Relaxed structures: VSnS2Se2

In VSnS2Se2, every V atom was replaced by Zr or W. Each began in the structure of VSnS2Se2, and the atoms and the lattice relaxed within its symmetry.

VSnS2Se2 (P-3m1), spin-polarized, relaxed in BEEF-vdW (VASP):
{"group": "P-3m1", "cell": {"a": 3.598, "c": 12.996}, "sites": [["S", "2d", "1/3", "2/3", 0.6168], ["Se", "2d", "1/3", "2/3", 0.1144], ["Sn", "1b", 0, 0, 0.5], ["V", "1a", 0, 0, 0]]}

ZrSnS2Se2 (P-3m1), relaxed in r2SCAN+rVV10 (our DFT code):
{"group": "P-3m1", "cell": {"a": 3.726, "c": 12.076}, "sites": [["S", "2d", "1/3", "2/3", 0.6194], ["Se", "2d", "1/3", "2/3", 0.1321], ["Sn", "1b", 0, 0, 0.5], ["Zr", "1a", 0, 0, 0]]}

ZrSnS2Se2 (P-3m1), relaxed in BEEF-vdW (VASP):
{"group": "P-3m1", "cell": {"a": 3.767, "c": 13.031}, "sites": [["S", "2d", "1/3", "2/3", 0.6122], ["Se", "2d", "1/3", "2/3", 0.1234], ["Sn", "1b", 0, 0, 0.5], ["Zr", "1a", 0, 0, 0]]}

WSnS2Se2 (P-3m1), unstable to distortion according to a learned potential, relaxed in BEEF-vdW (VASP):
{"group": "P-3m1", "cell": {"a": 3.568, "c": 13.156}, "sites": [["S", "2d", "1/3", "2/3", 0.6164], ["Se", "2d", "1/3", "2/3", 0.1205], ["Sn", "1b", 0, 0, 0.5], ["W", "1a", 0, 0, 0]]}

WSnS2Se2 (P-3m1), held on the lattice of VSnS2Se2, relaxed in r2SCAN+rVV10 (our DFT code):
{"group": "P-3m1", "cell": {"a": 3.556, "c": 12.048}, "sites": [["S", "2d", "1/3", "2/3", 0.6248], ["Se", "2d", "1/3", "2/3", 0.1286], ["Sn", "1b", 0, 0, 0.5], ["W", "1a", 0, 0, 0]]}

WSnS2Se2 (P-3m1), held on the lattice of VSnS2Se2, relaxed in rVV10 (our DFT code):
{"group": "P-3m1", "cell": {"a": 3.619, "c": 11.879}, "sites": [["S", "2d", "1/3", "2/3", 0.6292], ["Se", "2d", "1/3", "2/3", 0.1325], ["Sn", "1b", 0, 0, 0.5], ["W", "1a", 0, 0, 0]]}

WSnS2Se2 (P-3m1), held on the lattice of VSnS2Se2, relaxed in BEEF-vdW (VASP):
{"group": "P-3m1", "cell": {"a": 3.598, "c": 12.995}, "sites": [["S", "2d", "1/3", "2/3", 0.617], ["Se", "2d", "1/3", "2/3", 0.1208], ["Sn", "1b", 0, 0, 0.5], ["W", "1a", 0, 0, 0]]}
